Relaxed structures: SrCuNiAs2

A uniaxial stress strained SrCuNiAs2 along [100]. Positive strain is tensile. The atoms and the rest of the lattice relaxed, so that the only stress is the imposed one.

SrCuNiAs2 (I-4m2), -3% uniaxial strain along [100], relaxed in PBEsol:
{"group": "Imm2", "cell": {"a": 4.003, "b": 4.097, "c": 10.726}, "sites": [["As", "2a", 0, 0, 0.3669], ["As", "2a", 0, 0, 0.6325], ["Cu", "2b", 0, 0.5, 0.2519], ["Ni", "2b", 0, 0.5, 0.7485], ["Sr", "2a", 0, 0, 0.0003]]}

SrCuNiAs2 (I-4m2), -1.5% uniaxial strain along [100], relaxed in PBEsol:
{"group": "Imm2", "cell": {"a": 4.065, "b": 4.116, "c": 10.488}, "sites": [["As", "2a", 0, 0, 0.3679], ["As", "2a", 0, 0, 0.6317], ["Cu", "2b", 0, 0.5, 0.251], ["Ni", "2b", 0, 0.5, 0.7493], ["Sr", "2a", 0, 0, 0.0002]]}

SrCuNiAs2 (I-4m2), +1.5% uniaxial strain along [100], relaxed in PBEsol:
{"group": "Imm2", "cell": {"a": 4.131, "b": 4.189, "c": 10.199}, "sites": [["As", "2a", 0, 0, 0.368], ["As", "2a", 0, 0, 0.6315], ["Cu", "2b", 0, 0.5, 0.2509], ["Ni", "2b", 0, 0.5, 0.7493], ["Sr", "2a", 0, 0, 0.0002]]}

SrCuNiAs2 (I-4m2), +3% uniaxial strain along [100], relaxed in PBEsol:
{"group": "Imm2", "cell": {"a": 4.132, "b": 4.251, "c": 10.112}, "sites": [["As", "2a", 0, 0, 0.3674], ["As", "2a", 0, 0, 0.6316], ["Cu", "2b", 0, 0.5, 0.2517], ["Ni", "2b", 0, 0.5, 0.7489], ["Sr", "2a", 0, 0, 0.0005]]}

SrCuNiAs2 (I-4m2), +3% uniaxial strain along [100], other dimensions held, relaxed in PBEsol:
{"group": "Imm2", "cell": {"a": 4.127, "b": 4.251, "c": 10.314}, "sites": [["As", "2a", 0, 0, 0.3662], ["As", "2a", 0, 0, 0.6327], ["Cu", "2b", 0, 0.5, 0.2518], ["Ni", "2b", 0, 0.5, 0.7487], ["Sr", "2a", 0, 0, 0.0005]]}
